Computed properties of K2FeF5 (P4/mmm)

K2FeF5 was modelled from Rb2FeF5 (P4/mmm) by replacing Rb by K.

Method
VASP relaxed the cell in HSE06, with PBE PAW potentials (F, K_sv, Fe), a 520 eV cutoff, Gaussian smearing of 0.02 eV, 25% exact exchange screened at 0.2 1/Å, and energies, forces and stresses corrected to twice the k-points along each axis by r2SCAN's change. That geometry also served for the hybrid B1WC (VASP). A copy was also relaxed with r2SCAN (VASP) and the machine-learned potential PET-OMat-S.

Computing times, on virtual CPUs of a shared Intel Xeon server
Method | k-points | One run
HSE06 (VASP) | 2×2×2 | not given
r2SCAN (VASP) | 4×4×4 | not given
B1WC (VASP) | 2×2×2 | not given
HSE06+BSE (VASP) | 4×4×4 | not given
PET-OMat-S | n/a | under 1 s on 1 CPU
PBEsol+DMFT (w2dynamics) | 10×6×6 | 5.7 min on 8 CPUs
One run is the wall time to compute the 16-atom cell from scratch, at fixed geometry with those k-points, plus any analysis of its bands, orbitals and charges, which differs between methods. Semilocal runs correct the energies, forces and stresses of HSE06 (VASP) for a coarse k-mesh, and a single run's time leaves them out. The time of a method with +BSE in its name includes its semilocal bands and screening, but not the run whose gap it borrows. DMFT's k-points and times are for primitive cells, which can have fewer atoms, and one run covers its bands and all the iterations of its loop.

B1WC is a global hybrid on the Wu-Cohen GGA, made for ferroelectric oxides. The HSE06 k-mesh is coarse, which can put its gap about 0.05 eV off. Bulk K2FeF5 was computed with one antiparallel order, which can lower its symmetry. At its relaxed geometry under PBEsol, the parallel order ends about 110 meV per magnetic atom higher, and no other order was tried.

Properties
Method | Band gap (eV) | Formation energy (eV/atom) | Volume per atom (Å³)
HSE06 | 4.76 | −2.832 | 17.92
r2SCAN | 2.27 | −2.878 | 17.05
PET-OMat-S | n/a | n/a | 18.40
B1WC | 3.88 | n/a | n/a

In HSE06 the gap is direct. Dynamical mean-field theory (PBEsol+DMFT in w2dynamics; U = 7.2 eV and J = 0.82 eV on Fe d; a static U of 12 eV on F p) describes the paramagnet at 600 K. Such results depend on U and J, and a gap is typically 0.6 eV off. The paramagnet is an insulator, whose states are 51% Fe d just below the gap and 98% just above. It has a gap of about 5.2 eV and unscreened d moments of up to 4.8 μB. Excitons were added by the Bethe-Salpeter equation (HSE06+BSE, in VASP), on r2SCAN bands moved rigidly to the gap of HSE06. In tests, such excitons' binding energies lay 10 to 90% above those of published calculations. The ions are held still. In a polar crystal their screening weakens the real binding, at times severalfold if it is well under 1 eV. In a magnet the binding energy is rough, and excitons that flip a spin are left out. HSE06's gap is often 1 to 3 eV too narrow in a wide-gap crystal, and about 1 eV in a thin film, which puts the excitons too low by as much, and an index up to 15% too high. In HSE06+BSE, the lowest direct exciton's binding energy is 2.33 eV and the lowest bright exciton's energy is 3.29 eV. The binding energy counts from the smallest direct gap, and that exciton is dark or weak.

Experiment
A sample of this composition has been made, with a cell that fits C2/m (Le Bail, 2014).

Stability
At 0 K, PET-OMat-S finds it unstable, with imaginary vibration at the zone centre (down to 45i cm⁻¹).

Structure
The crystal is tetragonal, P4/mmm (No. 123), with a = 6.054 Å, c = 3.912 Å. Its sites are F 1b (0, 0, 1/2), 4j (0.223, 0.223, 0); Fe 1a (0, 0, 0); K 2e (0, 1/2, 1/2). Fe has 6 F at 1.91 to 1.96 Å.